Orthorhombic PbMg2Se2Te from first principles

This crystal was modelled from PbCd2Se2Te (Immm; itself made from CdSe by substitution) by replacing Cd by Mg.

The geometry is from r2SCAN (VASP, 450 eV cutoff) under symmetry constraints. Single-point runs followed with the hybrid HSE06 (VASP). Values from PBEsol (GPAW) follow a separate relaxation.

Computing times, on virtual CPUs of a shared Intel Xeon server
Method | k-points | One run
r2SCAN (VASP) | 9×9×9 | not given
r2SCAN (GPAW) | 9×9×9 | 16 min on 4 CPUs
PBEsol (GPAW) | 9×9×9 | 4.3 min on 6 CPUs
PBE0 (VASP) | 4×4×4 | not given
HSE06 (VASP) | 5×5×5 | not given
One run is the wall time to compute the 6-atom cell from scratch, at fixed geometry with those k-points, plus any analysis of its bands, orbitals and charges, which differs between methods. Semilocal runs correct the energies, forces and stresses of PBE0 (VASP) for a coarse k-mesh, and a single run's time leaves them out.

A machine-learned potential finds that this structure, once disturbed, distorts and gains at least 19 meV per atom. Spin-orbit coupling is left out of the properties listed below, though the crystal holds Pb and Te.

Band gap (eV): r2SCAN gives 0.98, HSE06 gives 1.07, PBEsol gives 0.44
Formation energy (eV/atom): r2SCAN gives −0.991, PBEsol gives −0.830
Volume per atom (Å³): r2SCAN gives 25.88, PBEsol gives 25.20
Harmonic-mean electron mass (m_e): r2SCAN gives 0.320

In r2SCAN the gap is indirect; the valence edge is mainly Te p and Pb s; the conduction edge is mainly Mg s and Pb p. PBE0 typically makes a semiconductor's gap 0.5 eV too wide. The hybrid PBE0 in the program VASP disagrees on the band gap, giving 1.68 eV.

At 0 K, the machine-learned potential PET-OMAD-S finds it unstable, with imaginary vibration at the zone centre (down to 101i cm⁻¹).

The crystal is orthorhombic (Immm). Its primitive cell in JSON:
{"lattice_angstrom": [[-4.0696, 0.0, 0.0], [0.0, 6.1282, 0.0], [2.0348, -3.0641, -6.2265]], "species": ["Se", "Se", "Mg", "Mg", "Te", "Pb"], "fractional": [[0.3164, 0.8164, 0.6328], [0.6836, 0.1836, 0.3672], [0.6785, 0.6785, 0.357], [0.3215, 0.3215, 0.643], [0.0, 0.5, 0.0], [0.0, 0.0, 0.0]]}